Relaxed structures: Ni4GeSi

One point defect at a time was put into Ni4GeSi: Si vacancy; Ni vacancy (5-fold site). The perfect cell has 24 atoms. Its lattice was held, and the atoms relaxed.

A neutral Si vacancy in Ni4GeSi (P4mm), 24-atom cell, relaxed in r2SCAN:
{"group": "I4mm", "cell": {"a": 6.89, "c": 11.803}, "sites": [["Ge", "8c", 0.2471, 0.2471, 0.557], ["Ni", "2a", 0, 0, 0.0991], ["Ni", "2a", 0, 0, 0.6055], ["Ni", "4b", 0, 0.5, 0.1089], ["Ni", "8c", 0.2338, 0.2338, 0.7515], ["Ni", "8d", 0, 0.2419, 0.4152], ["Ni", "8d", 0, 0.2522, 0.9238], ["Si", "2a", 0, 0, 0.7973], ["Si", "4b", 0, 0.5, 0.2963]]}

A neutral Si vacancy in Ni4GeSi (P4mm), 24-atom cell, relaxed in PBEsol:
{"group": "I4mm", "cell": {"a": 6.861, "c": 11.798}, "sites": [["Ge", "8c", 0.2476, 0.2476, 0.5573], ["Ni", "2a", 0, 0, 0.104], ["Ni", "2a", 0, 0, 0.6049], ["Ni", "4b", 0, 0.5, 0.1078], ["Ni", "8c", 0.2376, 0.2376, 0.7517], ["Ni", "8d", 0, 0.242, 0.4154], ["Ni", "8d", 0, 0.2518, 0.9234], ["Si", "2a", 0, 0, 0.7959], ["Si", "4b", 0, 0.5, 0.2956]]}

A neutral Ni vacancy (5-fold site) in Ni4GeSi (P4mm), 24-atom cell, relaxed in r2SCAN:
{"group": "I4mm", "cell": {"a": 6.89, "c": 11.803}, "sites": [["Ge", "8c", 0.248, 0.248, 0.5576], ["Ni", "2a", 0, 0, 0.1052], ["Ni", "4b", 0, 0.5, 0.1062], ["Ni", "8c", 0.2489, 0.2489, 0.2521], ["Ni", "8d", 0, 0.2485, 0.9195], ["Ni", "8d", 0, 0.2507, 0.4211], ["Si", "2a", 0, 0, 0.2953], ["Si", "2a", 0, 0, 0.7889], ["Si", "4b", 0, 0.5, 0.2937]]}

A neutral Ni vacancy (5-fold site) in Ni4GeSi (P4mm), 24-atom cell, relaxed in PBEsol:
{"group": "I4mm", "cell": {"a": 6.861, "c": 11.798}, "sites": [["Ge", "8c", 0.2471, 0.2471, 0.5584], ["Ni", "2a", 0, 0, 0.1041], ["Ni", "4b", 0, 0.5, 0.1054], ["Ni", "8c", 0.2485, 0.2485, 0.2525], ["Ni", "8d", 0, 0.2483, 0.9198], ["Ni", "8d", 0, 0.2506, 0.421], ["Si", "2a", 0, 0, 0.2943], ["Si", "2a", 0, 0, 0.7873], ["Si", "4b", 0, 0.5, 0.2933]]}
